Relaxed structures: SrNiSi2

Films of SrNiSi2 with (11-20) faces were cut to different thicknesses. Each has the bulk's composition, and bare surfaces. Indices refer to the conventional cell of the ordered crystal (R3m). The in-plane lattice was held at the bulk's, and all atoms relaxed.

SrNiSi2 (R3m), relaxed in r2SCAN+rVV10:
{"group": "R3m", "cell": {"a": 3.904, "c": 17.362}, "sites": [["Ni", "3a", 0, 0, 0.1815], ["Si", "3a", 0, 0, 0.5361], ["Si", "3a", 0, 0, 0.7981], ["Sr", "3a", 0, 0, 0.0001]]}

The (11-20) surface of SrNiSi2 (R3m), 3.9 Å film, relaxed in r2SCAN:
8
Lattice="6.2413 0.0186 0 -2.471 6.3094 0 0 0 14.9487" pbc="T T F"
Sr -1.22 3.161 6.304
Si 0.153 6.151 6.437
Si 1.881 4.333 6.514
Ni 2.116 2.057 6.573
Si 3.116 1.178 8.435
Ni 0.881 5.212 8.376
Si 1.388 2.996 8.511
Sr 0.015 0.006 8.645

The (11-20) surface of SrNiSi2 (R3m), 3.9 Å film, relaxed in PBEsol:
8
Lattice="6.1698 -0.0003 0 -2.4617 6.2856 0 0 0 14.9487" pbc="T T F"
Sr -1.212 3.138 6.346
Si 0.129 6.12 6.426
Si 1.854 4.315 6.508
Ni 2.077 2.042 6.571
Si 3.085 1.172 8.441
Ni 0.847 5.185 8.377
Si 1.36 2.977 8.522
Sr -2.443 6.281 8.603

The (11-20) surface of SrNiSi2 (R3m), 3.9 Å film, relaxed in r2SCAN+rVV10:
8
Lattice="6.2109 0.0114 0 -2.4662 6.2972 0 0 0 14.9487" pbc="T T F"
Sr -1.213 3.134 6.295
Si 0.147 6.144 6.433
Si 1.865 4.327 6.509
Ni 2.097 2.055 6.574
Si 3.099 1.179 8.44
Ni 0.864 5.204 8.375
Si 1.38 2.996 8.516
Sr -2.446 6.283 8.654

The (11-20) surface of SrNiSi2 (R3m), 5.8 Å film, relaxed in r2SCAN:
12
Lattice="6.2413 0.0186 0 -2.471 6.3094 0 0 0 16.8973" pbc="T T F"
Sr 5.01 3.042 6.164
Si 1.765 4.332 6.44
Si 0.398 6.257 6.382
Ni 2.127 2.091 6.603
Si 3.175 1.287 8.449
Si 1.089 2.936 8.449
Ni 0.827 5.225 8.449
Sr -2.421 6.249 8.449
Ni 2.127 2.091 10.294
Si 1.765 4.332 10.457
Si 0.398 6.257 10.515
Sr 5.01 3.042 10.733

The (11-20) surface of SrNiSi2 (R3m), 5.8 Å film, relaxed in PBEsol:
12
Lattice="6.1698 -0.0003 0 -2.4617 6.2856 0 0 0 16.8973" pbc="T T F"
Sr 4.949 3.024 6.211
Si 0.332 6.207 6.384
Si 1.762 4.317 6.45
Ni 2.092 2.072 6.599
Si 3.162 1.274 8.449
Si 1.078 2.913 8.449
Ni 0.786 5.192 8.449
Sr -2.41 6.226 8.449
Ni 2.092 2.072 10.298
Si 1.762 4.317 10.447
Si 0.332 6.207 10.513
Sr 4.949 3.024 10.686

The (11-20) surface of SrNiSi2 (R3m), 5.8 Å film, relaxed in r2SCAN+rVV10:
12
Lattice="6.2109 0.0114 0 -2.4662 6.2972 0 0 0 16.8973" pbc="T T F"
Sr 4.984 3.024 6.162
Si 1.759 4.324 6.442
Si 0.385 6.242 6.383
Ni 2.109 2.084 6.604
Si 3.161 1.283 8.449
Si 1.079 2.929 8.449
Ni 0.813 5.213 8.449
Sr -2.414 6.229 8.449
Ni 2.109 2.084 10.293
Si 1.759 4.324 10.455
Si 0.385 6.242 10.514
Sr 4.984 3.024 10.735

The (11-20) surface of SrNiSi2 (R3m), 7.8 Å film, relaxed in r2SCAN:
16
Lattice="6.2413 0.0186 0 -2.471 6.3094 0 0 0 18.846" pbc="T T F"
Sr -1.195 3.111 6.19
Si 0.311 6.199 6.428
Si 1.855 4.338 6.45
Ni 2.137 2.071 6.609
Sr 3.761 6.287 8.283
Si 3.235 1.276 8.475
Si 1.202 2.947 8.455
Ni 0.795 5.193 8.476
Ni 2.03 2.038 10.37
Si 1.999 4.431 10.371
Si -0.034 6.102 10.391
Sr 4.996 3.133 10.563
Ni 0.901 5.225 12.237
Si 3.091 1.183 12.396
Si 1.547 3.044 12.418
Sr -2.431 6.266 12.656

The (11-20) surface of SrNiSi2 (R3m), 7.8 Å film, relaxed in PBEsol:
16
Lattice="6.1698 -0.0003 0 -2.4617 6.2856 0 0 0 18.846" pbc="T T F"
Sr -1.187 3.103 6.233
Si 0.268 6.158 6.43
Si 1.843 4.321 6.458
Ni 2.105 2.053 6.608
Sr 3.702 6.244 8.295
Si 3.21 1.268 8.478
Si 1.168 2.922 8.457
Ni 0.757 5.161 8.476
Ni 1.987 2.019 10.37
Si 1.98 4.41 10.368
Si -0.063 6.065 10.389
Sr 4.933 3.101 10.551
Ni 0.874 5.196 12.238
Si 3.074 1.178 12.388
Si 1.499 3.015 12.416
Sr -2.418 6.245 12.613

The (11-20) surface of SrNiSi2 (R3m), 7.8 Å film, relaxed in r2SCAN+rVV10:
16
Lattice="6.2109 0.0114 0 -2.4662 6.2972 0 0 0 18.846" pbc="T T F"
Sr -1.193 3.095 6.191
Si 0.304 6.186 6.429
Si 1.846 4.329 6.452
Ni 2.118 2.064 6.611
Sr 3.738 6.266 8.285
Si 3.221 1.274 8.477
Si 1.19 2.94 8.457
Ni 0.779 5.18 8.476
Ni 2.012 2.031 10.37
Si 1.988 4.422 10.369
Si -0.043 6.089 10.389
Sr 4.971 3.117 10.561
Ni 0.885 5.212 12.235
Si 3.079 1.181 12.394
Si 1.538 3.037 12.417
Sr -2.426 6.244 12.655

The (11-20) surface of SrNiSi2 (R3m), 9.7 Å film, relaxed in r2SCAN:
20
Lattice="6.2413 0.0186 0 -2.471 6.3094 0 0 0 20.7946" pbc="T T F"
Sr -1.171 3.124 6.165
Si 0.298 6.173 6.437
Si 1.903 4.337 6.456
Ni 2.144 2.063 6.604
Sr 3.768 6.303 8.265
Si 3.249 1.266 8.452
Si 1.226 2.951 8.456
Ni 0.8 5.192 8.476
Ni 2.026 2.028 10.397
Sr 4.946 3.163 10.397
Si 1.975 4.451 10.397
Si -0.009 6.103 10.397
Si 3.249 1.266 12.342
Si 1.226 2.951 12.339
Ni 0.8 5.192 12.318
Sr 3.768 6.303 12.53
Ni 2.144 2.063 14.191
Si 1.903 4.337 14.339
Si 0.298 6.173 14.358
Sr -1.171 3.124 14.63

The (11-20) surface of SrNiSi2 (R3m), 9.7 Å film, relaxed in PBEsol:
20
Lattice="6.1698 -0.0003 0 -2.4617 6.2856 0 0 0 20.7946" pbc="T T F"
Sr -1.165 3.107 6.211
Si 0.261 6.138 6.435
Si 1.882 4.319 6.465
Ni 2.112 2.048 6.606
Sr 3.712 6.257 8.281
Si 3.224 1.257 8.457
Si 1.194 2.926 8.462
Ni 0.763 5.162 8.476
Ni 1.994 2.011 10.397
Sr 4.883 3.134 10.397
Si 1.952 4.435 10.397
Si -0.043 6.065 10.397
Si 3.224 1.257 12.338
Si 1.194 2.926 12.333
Ni 0.763 5.162 12.319
Sr 3.712 6.257 12.514
Ni 2.112 2.048 14.188
Si 1.882 4.319 14.329
Si 0.261 6.138 14.36
Sr -1.165 3.107 14.583

The (11-20) surface of SrNiSi2 (R3m), 9.7 Å film, relaxed in r2SCAN+rVV10:
20
Lattice="6.2109 0.0114 0 -2.4662 6.2972 0 0 0 20.7946" pbc="T T F"
Sr -1.169 3.105 6.169
Si 0.292 6.162 6.438
Si 1.891 4.329 6.457
Ni 2.126 2.057 6.607
Sr 3.745 6.28 8.272
Si 3.235 1.263 8.455
Si 1.215 2.943 8.459
Ni 0.785 5.178 8.477
Ni 2.008 2.02 10.397
Sr 4.919 3.151 10.397
Si 1.964 4.442 10.397
Si -0.016 6.089 10.397
Si 3.235 1.263 12.339
Si 1.215 2.943 12.335
Ni 0.785 5.178 12.317
Sr 3.745 6.28 12.522
Ni 2.126 2.057 14.188
Si 1.891 4.329 14.337
Si 0.292 6.162 14.357
Sr -1.169 3.105 14.625
